Relaxed structures from a DFT study of B on O's site in Y3Al5O12 (Ia-3d)

They can include metastable forms and reference structures, such as a clean host or a free molecule. Learned potentials proposed many of the starting structures, and made any amorphous part.

A periodic cell (Al20BO47Y12, charge -3), relaxed in r2SCAN:
80
Lattice="6.0052 6.0052 -6.0052 6.0052 6.0052 6.0052 6.0052 -6.0052 -6.0052" pbc="T T T"
O 11.645 0.625 -10.231
Al 9.022 -2.973 -8.967
Al 10.513 0.046 -9.004
Al 9.014 2.993 -8.987
O 13.209 2.41 -8.685
O 9.351 1.238 -8.437
Al 12.014 3.027 -7.549
O 8.402 3.333 -7.191
O 7.751 -0.352 -6.619
O 11.239 1.818 -6.589
O 6.617 -4.217 -6.383
O 12.636 4.208 -6.398
Al 11.967 0.027 -6.097
Y 15.05 4.502 -6.058
Al 8.942 -1.512 -6.026
Y 9.029 1.485 -5.988
Al 9.013 4.484 -6.007
Al 12.03 5.987 -6.002
O 6.561 1.785 -5.63
O 10.167 -0.413 -5.476
O 7.812 5.635 -5.412
O 13.807 6.383 -5.418
O 8.373 -2.646 -4.805
O 9.602 3.366 -4.791
O 14.585 2.858 -4.725
Y 6.005 -2.999 -4.529
Al 5.98 2.995 -4.496
Y 12.009 2.977 -4.507
B 12.66 0.786 -4.391
O 6.397 -0.582 -4.229
O 11.657 5.481 -4.207
O 8.657 1.219 -3.637
O 9.371 7.218 -3.618
O 15.39 4.849 -3.536
O 7.224 3.591 -3.39
O 13.207 8.404 -3.36
O 4.816 2.398 -3.333
Y 10.727 0.07 -3.144
Y 4.522 -0.004 -3.009
Al 7.565 -0.009 -3.015
Al 9.025 3 -3.003
Y 7.52 5.974 -3.042
Al 10.498 6.017 -2.991
Y 13.514 6.001 -2.999
Al 8.991 8.989 -2.954
O 4.825 -2.378 -2.688
O 10.749 2.453 -2.588
O 13.236 3.657 -2.583
O 9.397 4.767 -2.452
O 8.654 -1.235 -2.411
O 2.773 1.197 -2.247
O 6.41 0.582 -1.794
O 5.615 5.364 -1.83
O 11.616 6.615 -1.771
Y 6.032 2.969 -1.506
Al 12.005 2.999 -1.513
Y 11.966 9 -1.487
O 8.398 2.631 -1.227
O 3.606 3.38 -1.198
O 9.483 8.578 -1.151
O 7.83 6.283 -0.908
O 4.253 -0.421 -0.581
O 10.256 0.392 -0.587
O 11.395 4.222 -0.361
Y 3.041 1.495 0.012
Al 9.023 1.505 -0.021
Al 11.95 6.02 0.003
Y 8.915 4.547 0.067
Al 8.643 7.428 0.24
O 6.623 4.102 0.284
O 5.389 1.765 0.356
O 11.399 10.227 0.4
O 10.139 6.368 0.652
O 9.596 2.629 1.21
Al 6.001 2.995 1.494
O 8.725 4.73 2.535
O 4.775 3.539 2.642
Al 7.58 6.003 3.088
O 6.427 5.316 4.308
Al 6.009 6.004 5.998

A periodic cell (Al20BO47Y12, charge -1), relaxed in r2SCAN:
80
Lattice="6.0052 6.0052 -6.0052 6.0052 6.0052 6.0052 6.0052 -6.0052 -6.0052" pbc="T T T"
O 11.628 0.586 -10.243
Al 10.481 -0.055 -9.06
Al 9.038 2.968 -9.011
O 13.248 2.426 -8.667
O 9.36 1.17 -8.468
Al 12.04 3.04 -7.541
O 8.426 3.333 -7.22
O 7.798 -0.355 -6.613
O 11.282 1.863 -6.514
O 6.614 -4.237 -6.387
O 12.672 4.236 -6.389
Al 12.009 0.075 -6.061
Y 15.033 4.538 -6.059
Al 9.008 -1.489 -6.006
Y 9.014 1.495 -6
Al 8.998 4.496 -6.02
Al 6.008 5.99 -6.004
O 6.587 1.782 -5.635
O 10.238 -0.368 -5.425
O 7.808 5.64 -5.402
O 13.811 6.386 -5.413
O 8.415 -2.624 -4.798
O 9.544 3.386 -4.776
O 14.087 2.238 -4.67
Y 6.019 -3.003 -4.533
Al 5.969 2.985 -4.508
Y 11.828 3.14 -4.525
B 12.744 0.999 -4.255
O 6.42 -0.597 -4.225
O 11.633 5.493 -4.211
O 15.344 4.711 -3.673
O 8.671 1.227 -3.63
O 9.375 7.245 -3.583
O 4.724 2.388 -3.416
O 7.177 3.591 -3.372
O 13.232 8.398 -3.378
Y 10.749 0.166 -3.121
Al 9.021 -2.967 -3
Y 4.552 -0.028 -3.007
Al 7.576 0.001 -3.011
Al 8.962 3.013 -2.981
Y 7.497 6.007 -3.023
Al 10.489 6.027 -2.976
Y 13.501 5.989 -2.998
O 4.833 -2.397 -2.683
O 10.69 2.495 -2.564
O 13.216 3.653 -2.62
O 8.692 -1.205 -2.391
O 9.353 4.802 -2.42
O 2.788 1.164 -2.205
O 6.406 0.604 -1.807
O 5.603 5.388 -1.824
O 11.633 6.608 -1.77
Y 5.971 3.018 -1.512
Al 12.009 2.979 -1.523
Y 12.012 9.006 -1.501
O 8.353 2.642 -1.207
O 3.598 3.392 -1.216
O 9.575 8.637 -1.129
O 7.811 6.344 -0.792
O 4.266 -0.431 -0.576
O 10.232 0.372 -0.61
O 11.428 4.21 -0.366
Al 6.032 0.02 -0.014
Y 3.052 1.498 0.04
Al 9.015 1.51 -0.027
Y 8.946 4.501 0.039
Al 12.008 5.992 -0.001
Al 8.941 7.432 -0.003
O 5.399 1.791 0.347
O 6.607 4.186 0.325
O 11.382 10.218 0.386
O 10.198 6.34 0.603
O 9.62 2.627 1.194
Al 6.017 3.002 1.493
O 8.725 4.732 2.493
O 4.805 3.571 2.64
Al 8.94 8.936 3.057
Al 7.62 5.958 3.177
O 6.415 5.292 4.298

A periodic cell (Al20BO47Y12, charge +1), relaxed in r2SCAN:
80
Lattice="6.0052 6.0052 -6.0052 6.0052 6.0052 6.0052 6.0052 -6.0052 -6.0052" pbc="T T T"
Al 12.001 -0.008 -11.992
O 11.659 0.618 -10.248
Al 10.507 0.01 -9.073
Al 9.014 2.995 -9.005
O 13.197 2.42 -8.611
O 9.409 1.213 -8.402
Al 12.019 3.201 -7.563
O 8.428 3.338 -7.202
O 7.883 -0.367 -6.525
Al 12.249 0.486 -6.493
O 6.619 -4.224 -6.368
O 11.358 2.005 -6.446
O 12.626 4.321 -6.369
Al 6.034 -0.012 -5.966
Y 9.019 1.502 -5.96
Al 9.015 4.5 -6.02
Y 14.997 4.519 -5.967
Al 9.077 -1.524 -5.918
O 6.621 1.778 -5.597
O 7.797 5.615 -5.408
O 13.782 6.41 -5.36
O 10.357 -0.456 -5.176
O 8.412 -2.669 -4.76
O 14.32 2.601 -4.809
O 9.604 3.383 -4.773
Y 6.013 -3.005 -4.516
Al 5.987 2.978 -4.465
Y 11.948 3.184 -4.499
O 6.361 -0.609 -4.2
O 11.641 5.434 -4.202
O 8.633 1.213 -3.591
O 15.37 4.779 -3.608
O 9.366 7.183 -3.583
O 4.745 2.397 -3.344
O 7.206 3.581 -3.336
O 13.225 8.369 -3.312
Y 7.567 5.908 -3.153
Y 4.436 0.02 -3.014
Al 7.476 0.02 -2.991
Al 9.009 2.967 -2.985
Al 14.958 2.979 -3.005
Al 10.517 5.998 -2.954
Y 13.531 6.022 -2.957
Al 8.984 8.975 -2.961
Y 10.453 -0.071 -2.865
O 4.775 -2.32 -2.678
O 10.855 2.313 -2.672
O 13.205 3.649 -2.637
O 8.582 -1.221 -2.364
O 9.43 4.721 -2.411
O 5.675 5.477 -1.852
O 6.348 0.658 -1.786
O 11.66 6.583 -1.739
Y 5.976 3.018 -1.463
Al 12.024 2.978 -1.505
Y 12.013 9.008 -1.439
O 8.401 2.647 -1.185
O 3.603 3.368 -1.196
O 9.641 8.69 -1.169
O 7.981 6.432 -0.85
O 4.207 -0.356 -0.612
O 10.204 0.364 -0.558
O 11.417 4.207 -0.374
Al 6.002 0.06 0.002
Y 2.963 1.49 -0.012
Al 8.995 1.509 0.029
Y 9.057 4.505 -0.001
Al 9.072 7.532 0.002
O 5.369 1.788 0.386
O 11.395 10.215 0.435
O 6.533 4.195 0.527
O 10.232 6.376 0.634
O 9.625 2.635 1.223
B 5.974 5.488 1.171
Al 5.959 2.908 1.603
O 8.629 4.751 2.371
O 4.745 3.499 2.718
Al 7.366 5.852 2.938
O 8.488 7.183 3.514
O 6.358 5.368 4.313

A periodic cell (Al20BO47Y12, charge +3), relaxed in r2SCAN:
80
Lattice="6.0052 6.0052 -6.0052 6.0052 6.0052 6.0052 6.0052 -6.0052 -6.0052" pbc="T T T"
O 11.624 0.617 -10.258
Al 10.508 -0.005 -9.056
Al 9.007 -2.952 -8.982
Al 9.027 2.889 -8.999
Al 14.969 2.976 -8.969
O 13.179 2.341 -8.607
O 9.416 1.195 -8.371
Al 11.974 3.047 -7.521
O 8.413 3.423 -7.278
O 7.795 -0.332 -6.593
O 6.617 -4.227 -6.386
O 12.586 4.265 -6.407
O 11.417 1.836 -6.323
Al 11.766 0.089 -6.214
Al 8.977 -1.48 -5.985
Al 6.041 0.032 -5.995
Y 8.933 1.549 -5.971
Al 9.016 4.536 -6.04
Y 14.984 4.504 -6.001
O 6.623 1.815 -5.626
O 10.218 -0.325 -5.398
O 7.777 5.643 -5.436
O 13.775 6.383 -5.39
O 8.388 -2.616 -4.767
O 9.588 3.412 -4.796
O 14.348 2.64 -4.723
Y 6.041 -3.002 -4.508
Al 5.986 3.017 -4.502
Y 11.966 3.199 -4.504
O 6.367 -0.602 -4.212
O 11.631 5.448 -4.221
O 8.638 1.209 -3.611
O 15.379 4.797 -3.617
O 9.354 7.222 -3.627
O 4.784 2.411 -3.356
O 7.217 3.612 -3.382
O 13.244 8.409 -3.353
Y 7.524 5.949 -3.205
Y 4.512 0.032 -3.007
Al 7.494 0.005 -3
Y 10.454 -0.049 -2.978
Al 8.995 2.979 -3.031
Y 13.514 6.008 -2.977
Al 10.51 6.052 -2.996
O 4.732 -2.359 -2.665
O 10.836 2.361 -2.68
O 13.224 3.649 -2.63
O 8.616 -1.222 -2.384
O 9.382 4.811 -2.402
O 2.654 1.258 -2.331
O 6.359 0.649 -1.807
O 5.694 5.42 -1.844
O 11.642 6.633 -1.779
Y 6.011 2.989 -1.52
Al 12.043 2.976 -1.521
Y 11.988 9.004 -1.473
O 8.402 2.647 -1.228
O 3.633 3.43 -1.197
O 9.514 8.567 -1.174
O 4.221 -0.33 -0.618
O 10.185 0.375 -0.617
O 11.475 4.215 -0.393
Y 9.305 4.436 -0.174
Al 6.005 0.042 -0.018
Al 11.956 0.015 -0.003
Y 3.021 1.539 0.011
Al 8.974 1.497 0.001
O 7.709 6.215 -0.027
Al 9.014 7.511 0.136
O 5.419 1.842 0.354
O 11.37 10.224 0.372
O 6.606 4.319 0.581
O 10.266 6.373 0.603
O 9.595 2.661 1.204
B 7.296 5.435 1.243
Al 5.963 2.952 1.581
O 8.411 4.989 2.124
O 4.753 3.581 2.686
Al 7.433 6.155 3.18
O 6.313 5.41 4.255

A periodic cell (Al20BO47Y12, charge -2, atomic moments summing to 0.7 μB), relaxed in r2SCAN:
80
Lattice="6.0052 6.0052 -6.0052 6.0052 6.0052 6.0052 6.0052 -6.0052 -6.0052" pbc="T T T"
O 11.649 0.617 -10.224
Al 10.504 0.006 -9.023
Al 9.027 2.992 -9.002
O 13.242 2.423 -8.673
O 9.36 1.213 -8.454
Al 12.029 3.039 -7.548
O 8.435 3.339 -7.206
O 7.767 -0.357 -6.64
O 11.286 1.833 -6.557
O 6.624 -4.231 -6.385
O 12.643 4.222 -6.39
Al 8.957 -1.518 -6.053
Al 11.954 0.031 -6.063
Y 9.044 1.483 -5.98
Al 9.01 4.49 -6.001
Y 15.031 4.506 -6.027
Al 6.014 5.988 -5.984
Al 12.027 6.001 -6.005
O 6.592 1.787 -5.641
O 10.171 -0.418 -5.495
O 7.818 5.636 -5.376
O 13.809 6.381 -5.412
O 8.389 -2.641 -4.819
O 14.487 2.68 -4.795
O 9.593 3.38 -4.774
Y 6.014 -2.996 -4.534
Al 6.001 2.987 -4.499
Y 11.941 3.001 -4.508
O 6.406 -0.588 -4.232
B 12.435 0.751 -4.232
O 11.641 5.467 -4.214
O 8.645 1.228 -3.627
O 15.382 4.797 -3.604
O 9.379 7.235 -3.612
O 4.798 2.379 -3.373
O 7.214 3.603 -3.374
O 13.223 8.415 -3.377
Al 9.021 -2.983 -3.012
Y 4.529 -0.014 -3.01
Al 7.551 -0.002 -3.012
Y 10.648 0.074 -3.047
Al 8.997 3.015 -2.986
Y 7.515 6.02 -3.002
Al 10.498 6.021 -2.994
Y 13.509 6.001 -3.002
O 4.828 -2.379 -2.688
O 13.237 3.634 -2.629
O 10.706 2.505 -2.549
O 8.648 -1.224 -2.4
O 9.357 4.813 -2.405
O 2.756 1.182 -2.283
O 6.398 0.589 -1.794
O 5.63 5.386 -1.824
O 11.629 6.611 -1.782
Y 6.002 2.981 -1.516
Al 12.021 2.985 -1.523
Y 12.009 9.013 -1.498
O 8.374 2.631 -1.214
O 3.599 3.366 -1.234
O 9.614 8.633 -1.216
O 7.826 6.388 -0.756
O 4.246 -0.411 -0.586
O 10.248 0.377 -0.578
O 11.431 4.216 -0.366
Y 3.037 1.493 0.003
Al 9.02 1.508 -0.018
Y 8.943 4.522 0.031
Al 12 6.004 -0.011
Al 8.97 7.5 0.007
O 6.637 4.146 0.278
O 5.397 1.783 0.356
O 11.388 10.216 0.414
O 10.201 6.36 0.605
O 9.612 2.638 1.199
Al 6.015 3.022 1.483
O 8.709 4.751 2.484
O 4.794 3.582 2.622
Al 9 8.986 2.998
Al 7.556 5.974 3.136
O 6.436 5.284 4.352

A periodic cell (Al20BO47Y12, atomic moments summing to 0.6 μB), relaxed in r2SCAN:
80
Lattice="6.0052 6.0052 -6.0052 6.0052 6.0052 6.0052 6.0052 -6.0052 -6.0052" pbc="T T T"
O 11.624 0.587 -10.245
Al 10.475 -0.051 -9.065
Al 9.032 2.973 -9.013
O 13.246 2.426 -8.663
O 9.355 1.171 -8.464
Al 12.034 3.045 -7.548
O 8.417 3.348 -7.22
O 7.797 -0.364 -6.616
O 11.269 1.878 -6.505
O 6.609 -4.235 -6.392
O 12.683 4.231 -6.388
Al 11.979 0.099 -6.093
Y 15.044 4.555 -6.05
Al 9.01 -1.485 -5.993
Y 8.985 1.498 -6.011
Al 9 4.501 -6.016
Al 6.006 5.998 -6
O 6.589 1.783 -5.632
O 10.235 -0.349 -5.401
O 7.807 5.646 -5.407
O 13.811 6.386 -5.405
O 8.418 -2.623 -4.788
O 9.547 3.381 -4.778
O 14.051 2.146 -4.666
Y 11.815 3.15 -4.557
Y 6.016 -3.004 -4.531
Al 5.97 2.99 -4.505
B 12.905 1.015 -4.322
O 6.412 -0.601 -4.227
O 11.633 5.464 -4.218
O 15.337 4.703 -3.674
O 8.668 1.223 -3.621
O 9.38 7.24 -3.571
O 4.72 2.393 -3.411
O 7.179 3.593 -3.367
O 13.227 8.401 -3.374
Y 10.648 0.079 -3.086
Al 9.013 -2.976 -2.999
Y 4.548 -0.027 -3.008
Al 7.556 0.005 -3.015
Al 8.969 3.002 -2.987
Y 7.499 5.996 -3.033
Al 10.496 6.018 -2.979
Y 13.498 5.991 -2.998
Al 2.953 2.937 -2.915
O 4.824 -2.391 -2.682
O 10.746 2.426 -2.62
O 13.212 3.615 -2.647
O 8.706 -1.188 -2.407
O 9.373 4.781 -2.423
O 2.79 1.174 -2.18
O 6.402 0.606 -1.804
O 5.596 5.399 -1.823
O 11.635 6.61 -1.774
Y 5.977 3.03 -1.504
Al 12.008 2.982 -1.522
Y 12.015 9.002 -1.495
O 8.373 2.644 -1.21
O 3.611 3.402 -1.202
O 9.568 8.653 -1.127
O 7.802 6.337 -0.782
O 4.273 -0.43 -0.568
O 10.222 0.377 -0.622
O 11.418 4.208 -0.378
Al 6.035 0.029 -0.016
Al 9.009 1.514 -0.017
Y 8.959 4.497 0.03
Al 12.008 5.991 -0.004
Al 8.96 7.421 -0.035
Y 3.061 1.503 0.06
O 5.411 1.802 0.355
O 6.595 4.237 0.36
O 11.384 10.223 0.385
O 10.205 6.34 0.593
O 9.618 2.631 1.198
Al 6.018 3.016 1.501
O 8.71 4.742 2.485
O 4.801 3.593 2.647
Al 7.637 5.957 3.219
O 6.387 5.316 4.283

A periodic cell (Al20BO47Y12, charge +2, atomic moments summing to 0.6 μB), relaxed in r2SCAN:
80
Lattice="6.0052 6.0052 -6.0052 6.0052 6.0052 6.0052 6.0052 -6.0052 -6.0052" pbc="T T T"
O 11.598 0.582 -10.285
Al 10.473 -0.027 -9.076
Al 9.033 2.959 -8.997
O 13.246 2.319 -8.608
O 9.361 1.172 -8.421
Al 12.028 2.967 -7.501
O 8.397 3.346 -7.216
O 7.795 -0.371 -6.603
O 6.602 -4.233 -6.387
O 11.32 1.793 -6.362
O 12.642 4.2 -6.372
Al 11.833 -0.026 -6.164
Al 8.99 -1.496 -5.973
Al 6.025 -0.037 -6.007
Y 8.939 1.513 -5.973
Al 8.999 4.504 -6.032
Y 14.994 4.522 -6.017
O 6.589 1.781 -5.641
O 7.777 5.639 -5.454
O 10.22 -0.347 -5.358
O 13.792 6.362 -5.396
O 8.394 -2.641 -4.779
O 9.546 3.415 -4.752
O 14.267 2.358 -4.736
Y 6.008 -3.014 -4.512
Al 5.985 3.006 -4.526
Y 11.813 3.18 -4.506
O 6.389 -0.628 -4.215
O 11.609 5.437 -4.203
O 15.35 4.724 -3.657
O 8.626 1.215 -3.595
O 9.367 7.211 -3.613
O 4.752 2.401 -3.41
O 7.197 3.603 -3.385
O 13.227 8.404 -3.398
Y 7.495 5.959 -3.2
Y 4.546 -0.046 -2.974
Al 7.502 -0.007 -3.003
Y 10.471 -0.018 -2.99
Al 8.962 2.999 -2.967
Al 10.485 6.018 -2.962
Y 13.49 5.999 -2.995
Al 2.998 2.988 -2.912
O 13.208 3.584 -2.661
O 4.82 -2.442 -2.632
O 10.768 2.385 -2.64
O 8.641 -1.221 -2.399
O 2.727 1.208 -2.261
O 9.306 4.847 -2.312
O 5.667 5.432 -1.868
O 6.384 0.609 -1.783
O 11.633 6.618 -1.772
Y 5.998 2.985 -1.526
Al 12.005 2.979 -1.509
Y 12.041 9.007 -1.529
O 8.37 2.645 -1.193
O 3.632 3.422 -1.193
O 9.631 8.655 -1.21
O 4.246 -0.404 -0.588
O 10.185 0.347 -0.645
O 11.408 4.195 -0.376
Al 11.988 0.014 -0.053
O 7.672 6.536 -0.114
Al 6.01 0.018 -0.004
Y 3.039 1.505 0.011
Al 8.992 1.492 -0.006
Al 9.204 7.5 -0.031
Y 8.989 4.467 0.084
O 11.405 10.227 0.326
O 5.411 1.8 0.351
O 6.541 4.286 0.364
O 10.264 6.31 0.594
O 9.616 2.613 1.206
B 7.417 7.097 1.274
Al 5.994 3.016 1.492
O 8.701 4.726 2.464
O 4.777 3.608 2.63
Al 2.994 2.989 2.989
Al 7.629 6.002 3.053
O 6.36 5.443 4.131

A periodic cell (Al20BO47Y12, charge +5), relaxed in r2SCAN:
80
Lattice="6.0052 6.0052 -6.0052 6.0052 6.0052 6.0052 6.0052 -6.0052 -6.0052" pbc="T T T"
Al 11.888 -0.087 -11.886
O 11.636 0.666 -10.256
Al 10.474 0.063 -9.075
Al 14.957 2.989 -9.007
O 13.208 2.361 -8.662
O 9.368 1.26 -8.376
Al 12.009 2.972 -7.525
O 8.306 3.661 -7.238
O 6.68 -4.227 -6.58
O 7.806 -0.34 -6.605
O 12.575 4.26 -6.457
Al 11.941 -0.054 -6.252
O 11.464 1.767 -6.289
Y 14.95 4.516 -6.07
Al 8.997 -1.491 -6.027
Y 8.995 1.501 -6.027
Al 9.047 4.549 -5.84
O 6.606 1.779 -5.634
O 13.758 6.408 -5.477
O 10.262 -0.345 -5.411
O 7.756 5.682 -5.413
O 8.39 -2.616 -4.8
O 14.311 2.627 -4.763
O 9.619 3.33 -4.73
Y 12.021 3.206 -4.573
Y 5.999 -2.981 -4.506
Al 5.904 2.988 -4.548
O 11.567 5.439 -4.321
O 6.37 -0.592 -4.244
O 15.378 4.881 -3.726
O 8.695 1.235 -3.575
O 9.37 7.221 -3.607
O 4.662 2.402 -3.406
O 7.089 3.64 -3.428
O 13.224 8.464 -3.355
Y 4.551 0.09 -3.181
Y 10.427 -0.142 -3.056
Al 8.738 3.043 -3.071
Al 14.993 3.195 -3.08
Y 13.502 6.112 -3.111
Al 7.491 0.026 -3.016
Y 7.496 6.046 -3.014
Al 10.489 5.987 -3.034
O 4.798 -2.466 -2.668
O 11.747 1.798 -2.744
O 13.242 3.853 -2.698
O 9.396 4.711 -2.474
O 8.6 -1.214 -2.419
O 6.325 0.672 -1.856
B 12.796 1.097 -1.92
O 5.575 5.385 -1.896
O 11.636 6.565 -1.824
Y 5.927 3.013 -1.523
Al 12.125 3.204 -1.547
Y 11.838 8.797 -1.509
O 8.413 2.653 -1.292
O 3.533 3.353 -1.268
O 9.541 8.616 -1.22
O 4.107 -0.345 -0.729
O 10.224 0.358 -0.652
O 7.728 6.356 -0.594
O 11.385 4.22 -0.388
Al 5.994 0.054 -0.09
Al 8.992 1.495 -0.089
Y 8.987 4.507 -0.017
Al 12.026 6 -0.023
Al 8.931 7.503 0.015
Y 3.094 1.548 0.105
O 11.356 10.185 0.281
O 5.386 1.828 0.351
O 6.558 4.291 0.369
O 10.208 6.395 0.554
O 9.628 2.586 1.135
Al 6.005 3.043 1.494
O 8.748 4.724 2.362
O 4.775 3.622 2.648
Al 9.09 2.924 2.862
O 8.194 7.041 3.723
Al 8.044 5.192 3.847
O 6.384 5.661 4.219

A periodic cell (Al20BO47Y12, charge +4, atomic moments summing to 0.5 μB), relaxed in r2SCAN:
80
Lattice="6.0052 6.0052 -6.0052 6.0052 6.0052 6.0052 6.0052 -6.0052 -6.0052" pbc="T T T"
O 11.616 0.677 -10.286
Al 10.474 0.072 -9.085
O 13.206 2.373 -8.661
O 9.367 1.26 -8.385
Al 12.005 2.987 -7.521
O 8.341 3.642 -7.2
O 7.805 -0.3 -6.617
O 12.585 4.257 -6.435
O 11.429 1.781 -6.306
Al 11.927 -0.035 -6.243
Y 14.936 4.522 -6.063
Al 8.97 -1.482 -6.049
Y 9 1.529 -6.007
Al 17.892 5.948 -5.925
Al 9.053 4.572 -5.814
O 6.6 1.795 -5.632
O 13.762 6.411 -5.462
O 10.242 -0.348 -5.427
O 7.758 5.71 -5.412
O 8.369 -2.616 -4.823
O 14.335 2.647 -4.747
O 9.614 3.36 -4.714
Y 6.01 -2.969 -4.545
Al 5.926 3.006 -4.531
Y 11.989 3.195 -4.531
O 11.576 5.466 -4.284
O 6.379 -0.565 -4.236
O 15.364 4.888 -3.707
O 8.718 1.245 -3.556
O 9.371 7.247 -3.624
O 4.677 2.415 -3.391
O 7.133 3.63 -3.42
O 13.228 8.473 -3.34
Y 4.547 0.095 -3.158
Y 10.454 -0.158 -3.083
Al 14.985 3.211 -3.066
Y 13.482 6.079 -3.062
Al 8.945 -3.009 -3.008
Al 7.503 0.043 -3.009
O 11.996 1.516 -3.028
Al 8.835 3.076 -3.014
Al 10.471 6.008 -3.014
Y 7.482 6.076 -3.025
O 4.811 -2.46 -2.688
O 13.226 3.795 -2.65
O 8.59 -1.222 -2.427
O 9.289 4.832 -2.421
O 2.284 0.931 -2.193
B 12.848 1.023 -1.999
O 5.58 5.401 -1.901
O 6.332 0.672 -1.843
O 11.617 6.59 -1.804
Al 11.872 3.161 -1.667
Y 5.958 3.024 -1.523
Y 11.828 8.82 -1.496
O 8.362 2.677 -1.258
O 3.545 3.365 -1.27
O 9.534 8.62 -1.213
O 4.16 -0.354 -0.665
O 10.202 0.354 -0.697
O 12.568 1.736 -0.699
O 7.705 6.388 -0.553
O 11.405 4.24 -0.355
Al 5.995 0.05 -0.067
Al 8.984 1.496 -0.101
Y 8.986 4.529 -0.013
Al 12.022 6.002 -0.017
Al 8.928 7.516 0.036
Y 3.098 1.555 0.08
O 5.393 1.837 0.348
O 11.351 10.203 0.306
O 6.547 4.304 0.381
O 10.202 6.409 0.578
O 9.637 2.58 1.116
Al 6.01 3.041 1.498
O 8.76 4.695 2.355
O 4.765 3.606 2.64
Al 9.113 2.9 2.836
Al 8.05 5.117 3.846
O 6.4 5.55 4.231

A periodic cell (Al20BO47Y12, charge -1), relaxed in r2SCAN:
80
Lattice="6.0052 6.0052 -6.0052 6.0052 6.0052 6.0052 6.0052 -6.0052 -6.0052" pbc="T T T"
O 11.652 0.566 -10.267
Al 10.505 -0.068 -9.083
Al 9.054 2.944 -9.04
O 13.267 2.4 -8.693
O 9.38 1.151 -8.491
Al 12.053 3.01 -7.57
O 8.446 3.31 -7.247
O 7.815 -0.382 -6.647
O 11.305 1.828 -6.542
O 6.631 -4.266 -6.419
O 12.678 4.209 -6.42
Al 12.02 0.032 -6.101
Y 15.042 4.487 -6.061
Al 9.021 -1.521 -6.044
Y 9.037 1.466 -6.029
Al 9.017 4.469 -6.045
O 6.612 1.756 -5.664
O 10.247 -0.403 -5.457
O 7.826 5.613 -5.427
O 13.825 6.352 -5.438
O 8.432 -2.653 -4.83
O 9.571 3.359 -4.804
O 14.213 2.346 -4.739
Y 6.039 -3.032 -4.563
Al 5.999 2.958 -4.534
Y 11.861 3.099 -4.55
O 6.435 -0.623 -4.255
B 12.668 0.899 -4.269
O 11.651 5.459 -4.24
O 8.684 1.198 -3.657
O 15.373 4.703 -3.69
O 9.396 7.217 -3.618
O 4.764 2.358 -3.433
O 7.207 3.566 -3.399
O 13.247 8.375 -3.405
Y 10.723 0.104 -3.122
Y 4.563 -0.052 -3.04
Al 7.586 -0.026 -3.038
Al 8.987 2.984 -3.008
Y 7.52 5.985 -3.048
Al 10.51 6.001 -3.007
Y 13.525 5.965 -3.027
O 4.85 -2.423 -2.714
O 13.233 3.624 -2.652
O 10.711 2.467 -2.589
O 8.709 -1.23 -2.424
O 9.372 4.781 -2.439
O 2.793 1.143 -2.256
O 5.629 5.363 -1.853
O 6.419 0.576 -1.834
O 11.655 6.582 -1.804
Al 12.029 2.953 -1.551
Y 5.994 2.985 -1.541
Y 12.026 8.979 -1.527
O 3.616 3.359 -1.25
O 8.376 2.608 -1.236
O 9.61 8.612 -1.187
O 7.828 6.332 -0.796
O 4.277 -0.451 -0.608
O 10.248 0.335 -0.633
O 11.448 4.185 -0.392
Al 9.032 1.475 -0.054
Al 6.046 -0.009 -0.042
Y 3.064 1.471 0.003
Y 8.971 4.475 0.001
Al 12.029 5.967 -0.033
Al 8.979 7.424 -0.035
Al 12.026 11.966 -0.022
O 5.418 1.764 0.32
O 6.632 4.154 0.286
O 11.401 10.186 0.364
O 10.223 6.318 0.57
O 9.636 2.599 1.163
Al 6.037 2.98 1.461
O 8.738 4.708 2.458
O 4.825 3.559 2.603
Al 3.037 3.009 2.974
Al 8.969 8.919 3.004
Al 7.632 5.925 3.153
O 6.43 5.264 4.277

A periodic cell (Al20BO47Y12, charge -1), relaxed in r2SCAN:
80
Lattice="6.0052 6.0052 -6.0052 6.0052 6.0052 6.0052 6.0052 -6.0052 -6.0052" pbc="T T T"
O 11.625 0.604 -10.231
Al 10.478 -0.026 -9.045
Al 9.024 2.981 -9.009
O 13.238 2.433 -8.662
O 9.349 1.19 -8.454
Al 12.021 3.043 -7.541
O 8.417 3.348 -7.215
O 7.781 -0.35 -6.618
O 11.281 1.859 -6.509
O 6.602 -4.235 -6.387
O 12.642 4.242 -6.392
Al 11.975 0.054 -6.073
Al 8.984 -1.493 -6.018
Y 9.005 1.504 -5.995
Al 8.989 4.502 -6.009
Y 15.008 4.508 -6.019
Al 5.989 5.99 -5.989
O 6.585 1.788 -5.632
O 10.206 -0.374 -5.434
O 7.796 5.644 -5.391
O 13.795 6.381 -5.405
O 8.398 -2.625 -4.802
O 9.549 3.393 -4.769
O 14.246 2.453 -4.737
Y 6.005 -2.998 -4.53
Al 5.975 2.989 -4.498
Y 11.843 3.127 -4.514
O 6.406 -0.592 -4.223
B 12.581 0.879 -4.226
O 11.62 5.484 -4.209
O 8.651 1.232 -3.625
O 15.347 4.749 -3.646
O 9.366 7.247 -3.591
O 4.743 2.387 -3.397
O 7.182 3.603 -3.365
O 13.218 8.408 -3.375
Y 10.669 0.117 -3.077
Al 9.015 -2.965 -3.005
Y 4.533 -0.018 -3.011
Al 7.554 0.006 -3.006
Al 8.96 3.018 -2.976
Al 14.952 2.956 -2.981
Y 7.493 6.02 -3.012
Al 10.482 6.031 -2.978
Y 13.487 6.001 -2.995
O 4.818 -2.389 -2.683
O 10.683 2.498 -2.556
O 13.207 3.652 -2.622
O 8.679 -1.198 -2.395
O 9.341 4.816 -2.399
O 2.754 1.177 -2.242
O 6.389 0.606 -1.801
O 5.602 5.398 -1.82
O 11.622 6.612 -1.77
Y 5.967 3.009 -1.515
Al 12.001 2.986 -1.519
Y 11.998 9.007 -1.497
O 8.351 2.637 -1.206
O 3.587 3.388 -1.221
O 9.593 8.645 -1.174
O 7.797 6.373 -0.74
O 4.243 -0.414 -0.581
O 10.22 0.364 -0.595
O 11.418 4.216 -0.362
Al 6.014 0.02 -0.009
Y 3.034 1.499 0.028
Al 9.003 1.503 -0.02
Y 8.944 4.506 0.031
Al 11.998 5.998 -0.001
Al 8.964 7.47 -0.009
O 6.605 4.179 0.308
O 5.388 1.793 0.35
O 11.371 10.214 0.402
O 10.195 6.352 0.602
O 9.604 2.63 1.196
Al 6.009 3.011 1.488
O 8.704 4.746 2.486
O 4.795 3.593 2.627
Al 7.592 5.95 3.191
O 6.396 5.291 4.318
